Relaxed structures: TlAlPAs

In TlAlPAs, one Tl atom in 9 was replaced by Cd, Sn or Pb. All runs used one cell of 36 atoms, in which the atoms and the lattice relaxed.

Cd substituting for Tl in TlAlPAs (P3m1), 1 in 9, relaxed in PBEsol (VASP):
{"group": "R3m", "cell": {"a": 12.219, "c": 20.526}, "sites": [["Al", "9b", 0.2209, 0.1105, 0.8912], ["Al", "9b", 0.2218, 0.4435, 0.892], ["Al", "9b", 0.2221, 0.4441, 0.2258], ["As", "9b", 0.21, 0.105, 0.1059], ["As", "9b", 0.2212, 0.4424, 0.4379], ["As", "9b", 0.2221, 0.4441, 0.1057], ["Cd", "3a", 0, 0, 0.0423], ["P", "3a", 0, 0, 0.2579], ["P", "3a", 0, 0, 0.5912], ["P", "3a", 0, 0, 0.9213], ["P", "18c", 0.0008, 0.3338, 0.5912], ["Tl", "3a", 0, 0, 0.3835], ["Tl", "3a", 0, 0, 0.7179], ["Tl", "18c", 0.0058, 0.3366, 0.7179]]}

Sn substituting for Tl in TlAlPAs (P3m1), 1 in 9, relaxed in PBEsol (VASP):
{"group": "R3m", "cell": {"a": 12.28, "c": 20.541}, "sites": [["Al", "9b", 0.221, 0.1105, 0.891], ["Al", "9b", 0.2218, 0.4436, 0.2261], ["Al", "9b", 0.222, 0.111, 0.2246], ["As", "9b", 0.2198, 0.1099, 0.44], ["As", "9b", 0.2216, 0.1108, 0.1056], ["As", "9b", 0.2217, 0.4435, 0.4374], ["P", "3a", 0, 0, 0.2565], ["P", "3a", 0, 0, 0.5958], ["P", "3a", 0, 0, 0.9234], ["P", "18c", 0.0003, 0.3328, 0.9231], ["Sn", "3a", 0, 0, 0.7226], ["Tl", "3a", 0, 0, 0.0504], ["Tl", "3a", 0, 0, 0.3826], ["Tl", "18c", 0.002, 0.3313, 0.0499]]}

Pb substituting for Tl in TlAlPAs (P3m1), 1 in 9, relaxed in PBEsol (VASP):
{"group": "R3m", "cell": {"a": 12.31, "c": 20.565}, "sites": [["Al", "9b", 0.2219, 0.4438, 0.2247], ["Al", "9b", 0.2222, 0.4443, 0.5589], ["Al", "9b", 0.2222, 0.4444, 0.8916], ["As", "9b", 0.2182, 0.4363, 0.4395], ["As", "9b", 0.2215, 0.1107, 0.4386], ["As", "9b", 0.2219, 0.111, 0.1056], ["P", "3a", 0, 0, 0.2567], ["P", "3a", 0, 0, 0.5903], ["P", "3a", 0, 0, 0.9234], ["P", "18c", 0.0003, 0.3333, 0.9236], ["Pb", "3a", 0, 0, 0.7224], ["Tl", "3a", 0, 0, 0.0506], ["Tl", "3a", 0, 0, 0.3833], ["Tl", "18c", 0.0011, 0.3312, 0.0498]]}
